Relaxed structures: BaSnF4

In BaSnF4, one Sn atom in 4 was replaced by In or Pb. All runs used one cell of 24 atoms, in which the atoms and the lattice relaxed.

BaSnF4 (P4/nmm), relaxed in rev-vdW-DF2 (VASP):
{"group": "P4/nmm", "origin": 2, "cell": {"a": 4.384, "c": 10.757}, "sites": [["Ba", "2c", 0.25, 0.25, 0.6342], ["F", "2b", 0.25, 0.75, 0.5], ["F", "2c", 0.25, 0.25, 0.3163], ["F", "4f", 0.25, 0.75, 0.1815], ["Sn", "2c", 0.25, 0.25, 0.1211]]}

BaSnF4 (P4/nmm), relaxed in vdW-DF-C09 (SIESTA):
{"group": "P4/nmm", "origin": 2, "cell": {"a": 4.4, "c": 10.438}, "sites": [["Ba", "2c", 0.25, 0.25, 0.6366], ["F", "2b", 0.25, 0.75, 0.5], ["F", "2c", 0.25, 0.25, 0.3164], ["F", "4f", 0.25, 0.75, 0.1766], ["Sn", "2c", 0.25, 0.25, 0.1134]]}

In substituting for Sn in BaSnF4 (P4/nmm), 1 in 4, spin-polarized, relaxed in r2SCAN+D3(BJ) (VASP):
{"group": "I4mm", "cell": {"a": 6.089, "c": 21.691}, "sites": [["Ba", "2a", 0, 0, 0.0691], ["Ba", "2a", 0, 0, 0.5669], ["Ba", "4b", 0, 0.5, 0.4315], ["F", "2a", 0, 0, 0.4117], ["F", "2a", 0, 0, 0.9034], ["F", "4b", 0, 0.5, 0.0947], ["F", "8c", 0.2475, 0.2475, 0.0001], ["F", "8c", 0.2485, 0.2485, 0.3381], ["F", "8c", 0.2496, 0.2496, 0.66], ["In", "2a", 0, 0, 0.3141], ["Sn", "2a", 0, 0, 0.8076], ["Sn", "4b", 0, 0.5, 0.1908]]}

In substituting for Sn in BaSnF4 (P4/nmm), 1 in 4, spin-polarized, relaxed in rev-vdW-DF2 (VASP):
{"group": "I4mm", "cell": {"a": 6.18, "c": 21.535}, "sites": [["Ba", "2a", 0, 0, 0.0685], ["Ba", "2a", 0, 0, 0.566], ["Ba", "4b", 0, 0.5, 0.4327], ["F", "2a", 0, 0, 0.4138], ["F", "2a", 0, 0, 0.9055], ["F", "4b", 0, 0.5, 0.0925], ["F", "8c", 0.2474, 0.2474, 0.0001], ["F", "8c", 0.2483, 0.2483, 0.3381], ["F", "8c", 0.2493, 0.2493, 0.6598], ["In", "2a", 0, 0, 0.315], ["Sn", "2a", 0, 0, 0.8081], ["Sn", "4b", 0, 0.5, 0.1902]]}

In substituting for Sn in BaSnF4 (P4/nmm), 1 in 4, spin-polarized, relaxed in vdW-DF-C09 (SIESTA):
{"group": "I4mm", "cell": {"a": 6.204, "c": 20.886}, "sites": [["Ba", "2a", 0, 0, 0.0697], ["Ba", "2a", 0, 0, 0.5673], ["Ba", "4b", 0, 0.5, 0.4314], ["F", "2a", 0, 0, 0.4133], ["F", "2a", 0, 0, 0.9055], ["F", "4b", 0, 0.5, 0.0925], ["F", "8c", 0.2475, 0.2475, 0], ["F", "8c", 0.2481, 0.2481, 0.3357], ["F", "8c", 0.2495, 0.2495, 0.6623], ["In", "2a", 0, 0, 0.3113], ["Sn", "2a", 0, 0, 0.8042], ["Sn", "4b", 0, 0.5, 0.1942]]}

Pb substituting for Sn in BaSnF4 (P4/nmm), 1 in 4, relaxed in r2SCAN+D3(BJ) (VASP) (doubtful):
{"group": "I4mm", "cell": {"a": 6.163, "c": 21.392}, "sites": [["Ba", "2a", 0, 0, 0.0666], ["Ba", "2a", 0, 0, 0.5663], ["Ba", "4b", 0, 0.5, 0.4311], ["F", "2a", 0, 0, 0.4085], ["F", "2a", 0, 0, 0.9075], ["F", "4b", 0, 0.5, 0.0938], ["F", "8c", 0.2445, 0.2445, 0.8405], ["F", "8c", 0.2464, 0.2464, 0.1607], ["F", "8c", 0.2499, 0.2499, 0.0004], ["Pb", "2a", 0, 0, 0.3051], ["Sn", "2a", 0, 0, 0.8098], ["Sn", "4b", 0, 0.5, 0.1901]]}

Pb substituting for Sn in BaSnF4 (P4/nmm), 1 in 4, relaxed in rev-vdW-DF2 (VASP):
{"group": "I4mm", "cell": {"a": 6.253, "c": 21.234}, "sites": [["Ba", "2a", 0, 0, 0.0658], ["Ba", "2a", 0, 0, 0.5651], ["Ba", "4b", 0, 0.5, 0.4322], ["F", "2a", 0, 0, 0.4108], ["F", "2a", 0, 0, 0.9095], ["F", "4b", 0, 0.5, 0.0914], ["F", "8c", 0.2453, 0.2453, 0.8406], ["F", "8c", 0.2467, 0.2467, 0.1606], ["F", "8c", 0.2497, 0.2497, 0.0003], ["Pb", "2a", 0, 0, 0.3061], ["Sn", "2a", 0, 0, 0.8104], ["Sn", "4b", 0, 0.5, 0.1894]]}

Pb substituting for Sn in BaSnF4 (P4/nmm), 1 in 4, relaxed in vdW-DF-C09 (SIESTA):
{"group": "I4mm", "cell": {"a": 6.279, "c": 20.55}, "sites": [["Ba", "2a", 0, 0, 0.0669], ["Ba", "2a", 0, 0, 0.5663], ["Ba", "4b", 0, 0.5, 0.4308], ["F", "2a", 0, 0, 0.4106], ["F", "2a", 0, 0, 0.9094], ["F", "4b", 0, 0.5, 0.0916], ["F", "8c", 0.2452, 0.2452, 0.1638], ["F", "8c", 0.2456, 0.2456, 0.8376], ["F", "8c", 0.2498, 0.2498, 0.0003], ["Pb", "2a", 0, 0, 0.3015], ["Sn", "2a", 0, 0, 0.8061], ["Sn", "4b", 0, 0.5, 0.1938]]}
